Orthorhombic Cu2SiGeO6 from first principles

This crystal was modelled from CuSiO3 (Pmma) by replacing 50% of the Si by Ge in an ordered pattern.

Structure relaxed by r2SCAN+D3(BJ) in the program VASP. Relaxed separately: rev-vdW-DF2 (VASP).

Computing times, on virtual CPUs of a shared AMD EPYC server
Method | k-points | One run
r2SCAN+D3(BJ) (VASP) | 4×11×7 | not given
r2SCAN+D3(BJ) (GPAW) | 4×11×7 | 3.5 min on 8 CPUs
rev-vdW-DF2 (VASP) | 4×11×7 | not given
LAK (VASP) | 4×11×7 | not given
HSE06+D3(BJ) (VASP) | 2×6×4 | not given
PBEsol+DMFT (w2dynamics) | 12×8×4 | not given
One run is the wall time to compute the 10-atom cell from scratch, at fixed geometry with those k-points, plus any analysis of its bands, orbitals and charges, which differs between methods. DMFT's k-points and times are for primitive cells, which can have fewer atoms, and one run covers its bands and all the iterations of its loop.

The density of states is a broadened average over interpolated bands, and can be 20% or more from the value at the Fermi level itself.

data_Cu2SiGeO6
_symmetry_space_group_name_H-M 'Pmm2'
_symmetry_Int_Tables_number 25
_cell_length_a 2.912
_cell_length_b 8.467
_cell_length_c 4.71
_cell_angle_alpha 90
_cell_angle_beta 90
_cell_angle_gamma 90
loop_
_atom_site_label
_atom_site_fract_x
_atom_site_fract_y
_atom_site_fract_z
O1 0 0 0.3607
O2 0 0.5 0.5929
O3 0.5 0.1687 0.7936
O4 0.5 0.3413 0.2226
Ge1 0.5 0 0.5771
Si1 0.5 0.5 0.418
Cu1 0 0.2536 0.0095

Method | Formation energy (eV/atom) | Volume per atom (Å³) | Density of states within 0.4 eV of E_F (states/eV per atom)
r2SCAN+D3(BJ) | −1.665 | 11.61 | 0.40
rev-vdW-DF2 | −1.611 | 12.05 | 0.40

It has no band gap in r2SCAN+D3(BJ), and the states at the Fermi level are mainly Cu d. Dynamical mean-field theory (PBEsol+DMFT in w2dynamics; U = 9.4 eV and J = 0.98 eV on Cu d; a static U of 8 eV on O p) describes the paramagnet at 600 K. Such results depend on U and J, and a gap is typically 0.6 eV off. The paramagnet is an insulator, whose states are 54% Cu d just below the gap and 75% just above. It has a gap of about 3.6 eV and unscreened d moments of up to 0.9 μB.

Its r2SCAN+D3(BJ) energy of mixing from CuSiO3 and CuGeO3 in the Pmma structure is +78 meV/atom.